Relaxed structures: LiCrO2

In LiCrO2, every Cr atom was replaced by Ti, Co, Ni or W. Each began in the structure of LiCrO2, and the atoms and the lattice relaxed within its symmetry.

LiTiO2 (R-3m), held on the lattice of LiCrO2, relaxed in PBEsol (VASP):
{"group": "R-3m", "cell": {"a": 2.913, "c": 14.18}, "sites": [["Li", "3b", 0, 0, 0.5], ["O", "6c", 0, 0, 0.252], ["Ti", "3a", 0, 0, 0]]}
